Relaxed structures: HfVO4

Films of HfVO4 with (100) faces were cut to different thicknesses. Each has the bulk's composition, and bare surfaces. Indices refer to the conventional cell of the ordered crystal (Cmmm). On the tetragonal axes of the simpler crystal in which V and Hf aren't told apart, (100) is of the type {110}. The in-plane lattice was held at the bulk's, and all atoms relaxed.

The (100) surface of HfVO4 (Cmmm), 6.5 Å film, spin-polarized, relaxed in PBEsol (VASP):
12
Lattice="3.08 0 0 0 6.59 0 0 0 18.9674" pbc="T T F"
O 1.54 3.295 6.328
Hf 0 3.295 7.476
O 0 1.187 7.779
O 0 5.403 7.779
V 1.54 0 8.163
O 1.54 3.295 9.09
O 1.54 0 9.877
V 1.54 3.295 10.805
O 0 2.108 11.189
O 0 4.482 11.189
Hf 0 0 11.491
O 1.54 0 12.639

The (100) surface of HfVO4 (Cmmm), 9.8 Å film, spin-polarized, relaxed in PBEsol (VASP):
18
Lattice="3.08 0 0 0 6.59 0 0 0 22.2306" pbc="T T F"
O 1.54 3.295 6.537
O 0 1.16 7.702
Hf 0 3.295 7.701
O 0 5.43 7.702
V 1.54 0 7.962
O 1.54 3.295 9.274
O 1.54 0 9.761
Hf 0 0 11.115
O 0 2.039 11.115
V 1.54 3.295 11.115
O 0 4.551 11.115
O 1.54 0 12.47
O 1.54 3.295 12.957
V 1.54 0 14.269
O 0 1.16 14.529
Hf 0 3.295 14.53
O 0 5.43 14.529
O 1.54 3.295 15.694

The (100) surface of HfVO4 (Cmmm), 13.1 Å film, spin-polarized, relaxed in PBEsol (VASP):
24
Lattice="3.08 0 0 0 6.59 0 0 0 25.4939" pbc="T T F"
O 1.54 3.295 6.323
Hf 0 3.295 7.477
O 0 1.173 7.706
O 0 5.417 7.706
V 1.54 0 8.064
O 1.54 3.295 9.069
O 1.54 0 9.803
V 1.54 3.295 10.822
O 0 2.064 11.044
O 0 4.526 11.044
Hf 0 0 11.318
O 1.54 0 12.549
O 1.54 3.295 12.945
Hf 0 3.295 14.176
O 0 1.231 14.45
O 0 5.359 14.45
V 1.54 0 14.672
O 1.54 3.295 15.691
O 1.54 0 16.424
V 1.54 3.295 17.43
O 0 2.122 17.788
O 0 4.468 17.788
Hf 0 0 18.017
O 1.54 0 19.171
